Relaxed structures: Sc3Ni2Ga

Films of Sc3Ni2Ga with (110) faces were cut to different thicknesses. Each has the bulk's composition, and bare surfaces. Indices refer to the conventional cell of the ordered crystal (P4/mmm). The in-plane lattice was held at the bulk's, and all atoms relaxed.

The (110) surface of Sc3Ni2Ga (P4/mmm), 4.5 Å film, relaxed in r2SCAN:
12
Lattice="9.8566 0 0 0 4.4979 0 0 0 15.2435" pbc="T T F"
Sc 3.115 2.249 6.407
Sc 6.742 2.249 6.407
Sc 0 2.249 6.498
Ga 4.928 0 6.62
Ni 1.655 0 6.88
Ni 8.201 0 6.88
Ni 1.655 2.249 8.364
Ni 8.201 2.249 8.364
Ga 4.928 2.249 8.623
Sc 0 0 8.745
Sc 3.115 0 8.837
Sc 6.742 0 8.837

The (110) surface of Sc3Ni2Ga (P4/mmm), 4.5 Å film, relaxed in PBEsol:
12
Lattice="9.7819 0 0 0 4.4606 0 0 0 15.2435" pbc="T T F"
Sc 3.087 2.23 6.414
Sc 6.695 2.23 6.414
Sc 0 2.23 6.495
Ga 4.891 0 6.642
Ni 1.634 0 6.882
Ni 8.148 0 6.882
Ni 1.634 2.23 8.362
Ni 8.148 2.23 8.362
Ga 4.891 2.23 8.601
Sc 0 0 8.749
Sc 3.087 0 8.83
Sc 6.695 0 8.83

The (110) surface of Sc3Ni2Ga (P4/mmm), 6.7 Å film, relaxed in r2SCAN:
18
Lattice="9.8566 0 0 0 4.4979 0 0 0 17.4869" pbc="T T F"
Ga 4.928 0 6.394
Sc 3.159 2.249 6.405
Sc 6.697 2.249 6.405
Sc 0 2.249 6.57
Ni 1.619 0 6.778
Ni 8.237 0 6.778
Sc 0 0 8.743
Sc 3.152 0 8.743
Sc 6.705 0 8.743
Ni 1.733 2.249 8.743
Ga 4.928 2.249 8.743
Ni 8.123 2.249 8.743
Ni 1.619 0 10.709
Ni 8.237 0 10.709
Sc 0 2.249 10.917
Ga 4.928 0 11.093
Sc 3.159 2.249 11.082
Sc 6.697 2.249 11.082

The (110) surface of Sc3Ni2Ga (P4/mmm), 6.7 Å film, relaxed in PBEsol:
18
Lattice="9.7819 0 0 0 4.4606 0 0 0 17.4869" pbc="T T F"
Ga 4.891 0 6.437
Sc 3.124 2.23 6.427
Sc 6.657 2.23 6.427
Sc 0 2.23 6.583
Ni 1.604 0 6.785
Ni 8.178 0 6.785
Sc 0 0 8.743
Sc 3.124 0 8.743
Sc 6.658 0 8.743
Ni 1.713 2.23 8.743
Ga 4.891 2.23 8.743
Ni 8.069 2.23 8.743
Ni 1.604 0 10.702
Ni 8.178 0 10.702
Sc 0 2.23 10.904
Ga 4.891 0 11.05
Sc 3.124 2.23 11.06
Sc 6.657 2.23 11.06

The (110) surface of Sc3Ni2Ga (P4/mmm), 9.0 Å film, relaxed in r2SCAN:
24
Lattice="9.8566 0 0 0 4.4979 0 0 0 19.7304" pbc="T T F"
Ga 4.928 0 6.442
Sc 3.129 2.249 6.405
Sc 6.727 2.249 6.405
Sc 0 2.249 6.58
Ni 1.595 0 6.839
Ni 8.261 0 6.839
Ni 1.71 2.249 8.612
Ni 8.146 2.249 8.612
Ga 4.928 2.249 8.665
Sc 0 0 8.814
Sc 3.158 0 8.758
Sc 6.699 0 8.758
Sc 0 2.249 10.916
Sc 3.158 2.249 10.972
Sc 6.699 2.249 10.972
Ni 1.71 0 11.118
Ga 4.928 0 11.066
Ni 8.146 0 11.118
Ni 1.595 2.249 12.891
Ni 8.261 2.249 12.891
Sc 0 0 13.15
Sc 3.129 0 13.326
Sc 6.727 0 13.326
Ga 4.928 2.249 13.289

The (110) surface of Sc3Ni2Ga (P4/mmm), 9.0 Å film, relaxed in PBEsol:
24
Lattice="9.7819 0 0 0 4.4606 0 0 0 19.7304" pbc="T T F"
Sc 3.1 2.23 6.431
Sc 6.681 2.23 6.431
Ga 4.891 0 6.5
Sc 0 2.23 6.585
Ni 1.581 0 6.856
Ni 8.201 0 6.856
Ni 1.685 2.23 8.599
Ni 8.097 2.23 8.599
Ga 4.891 2.23 8.668
Sc 0 0 8.822
Sc 3.127 0 8.774
Sc 6.655 0 8.774
Sc 0 2.23 10.909
Sc 3.127 2.23 10.956
Sc 6.655 2.23 10.956
Ni 1.685 0 11.131
Ga 4.891 0 11.063
Ni 8.097 0 11.131
Ni 1.581 2.23 12.875
Ni 8.201 2.23 12.875
Sc 0 0 13.146
Ga 4.891 2.23 13.23
Sc 3.1 0 13.299
Sc 6.681 0 13.299
